Computed properties of Na2KS3 (Amm2)

Na2KS3 was modelled from Na2LiS3 (Amm2; itself made from NaS by substitution) by replacing Li by K.

The geometry is from PBE (VASP, 520 eV cutoff) under symmetry constraints. Single-point runs followed with the hybrid HSE06@PBE (GPAW). Values from the machine-learned potential PET-MAD-S 1.6 follow a separate relaxation.

Computing times, on virtual CPUs of a shared server
Method | k-points | One run
PBE (VASP) | 5×4×4 | not given
HSE06@PBE (GPAW) | 3×2×2 | 4.3 min on 2 CPUs
PET-MAD-S 1.6 | n/a | under 1 s on 1 CPU
One run is the wall time to compute the 12-atom cell from scratch, at fixed geometry with those k-points, plus any analysis of its bands, orbitals and charges, which differs between methods.

The HSE06@PBE k-mesh misses a band edge, which was reached by a step of 0.58 eV along the PBE bands. The formation energy's elemental references include the S8 molecule.

data_Na2KS3
_symmetry_space_group_name_H-M 'Amm2'
_symmetry_Int_Tables_number 38
_cell_length_a 5.642
_cell_length_b 13.721
_cell_length_c 8.021
_cell_angle_alpha 90
_cell_angle_beta 90
_cell_angle_gamma 90
loop_
_atom_site_label
_atom_site_fract_x
_atom_site_fract_y
_atom_site_fract_z
K1 0.5 0.1797 0.1819
Na1 0 0 0.3106
Na2 0 0.3442 0.3442
Na3 0.5 0 0.6431
S1 0.3092 0 0.9843
S2 0.1896 0.3405 0.0064

At 0 K, PET-MAD-S 1.6 finds no imaginary vibration in a supercell of 24 atoms.

Band gap (eV): PBE gives 1.12, HSE06@PBE gives 2.18
Formation energy (eV/atom): PBE gives −0.850, PET-MAD-S 1.6 gives −1.056
Volume per atom (Å³): PBE gives 25.87, PET-MAD-S 1.6 gives 25.08
Bulk modulus (GPa): PET-MAD-S 1.6 gives 25
Harmonic-mean electron mass (m_e): PBE gives 0.495
Harmonic-mean hole mass (m_e): PBE gives 1.46

In PBE the gap is indirect; the valence edge is mainly S p; the conduction edge is mainly S p and S s.